Relaxed structures: SiGe

In SiGe, one Ge atom in 12 (site 1 of 3) was replaced by P, S or Sb. All runs used one cell of 24 atoms, in which the atoms and the lattice relaxed.

P substituting for Ge (site 1 of 3) in SiGe (P3m1), 1 in 12, relaxed in PBEsol (VASP):
{"group": "P3m1", "cell": {"a": 7.836, "c": 9.472}, "sites": [["Ge", "1b", "1/3", "2/3", 0.4968], ["Ge", "1c", "2/3", "1/3", 0.4216], ["Ge", "3d", 0.0029, 0.5014, 0.8359], ["Ge", "3d", 0.1656, 0.3311, 0.41], ["Ge", "3d", 0.3291, 0.1645, 0.5045], ["P", "1a", 0, 0, 0.833], ["Si", "1a", 0, 0, 0.0781], ["Si", "1b", "1/3", "2/3", 0.7491], ["Si", "1c", "2/3", "1/3", 0.1667], ["Si", "3d", 0.1661, 0.3323, 0.1572], ["Si", "3d", 0.3295, 0.1648, 0.756], ["Si", "3d", 0.5008, 0.0015, 0.0879]]}

S substituting for Ge (site 1 of 3) in SiGe (P3m1), 1 in 12, relaxed in PBEsol (VASP):
{"group": "P3m1", "cell": {"a": 7.876, "c": 9.421}, "sites": [["Ge", "1b", "1/3", "2/3", 0.4927], ["Ge", "1c", "2/3", "1/3", 0.4192], ["Ge", "3d", 0.0053, 0.5027, 0.8367], ["Ge", "3d", 0.1643, 0.3287, 0.4105], ["Ge", "3d", 0.3313, 0.1657, 0.5054], ["S", "1a", 0, 0, 0.8331], ["Si", "1a", 0, 0, 0.0792], ["Si", "1b", "1/3", "2/3", 0.7466], ["Si", "1c", "2/3", "1/3", 0.1632], ["Si", "3d", 0.1654, 0.3308, 0.1556], ["Si", "3d", 0.3435, 0.1718, 0.7579], ["Si", "3d", 0.5004, 0.0009, 0.0891]]}

Sb substituting for Ge (site 1 of 3) in SiGe (P3m1), 1 in 12, relaxed in PBEsol (VASP):
{"group": "P3m1", "cell": {"a": 7.907, "c": 9.597}, "sites": [["Ge", "1b", "1/3", "2/3", 0.5034], ["Ge", "1c", "2/3", "1/3", 0.408], ["Ge", "3d", 0.0035, 0.5017, 0.8371], ["Ge", "3d", 0.1676, 0.3353, 0.4144], ["Ge", "3d", 0.3351, 0.1676, 0.4975], ["Sb", "1a", 0, 0, 0.8339], ["Si", "1a", 0, 0, 0.1046], ["Si", "1b", "1/3", "2/3", 0.7516], ["Si", "1c", "2/3", "1/3", 0.1586], ["Si", "3d", 0.1687, 0.3373, 0.1641], ["Si", "3d", 0.3557, 0.1779, 0.7458], ["Si", "3d", 0.5002, 0.0004, 0.0877]]}
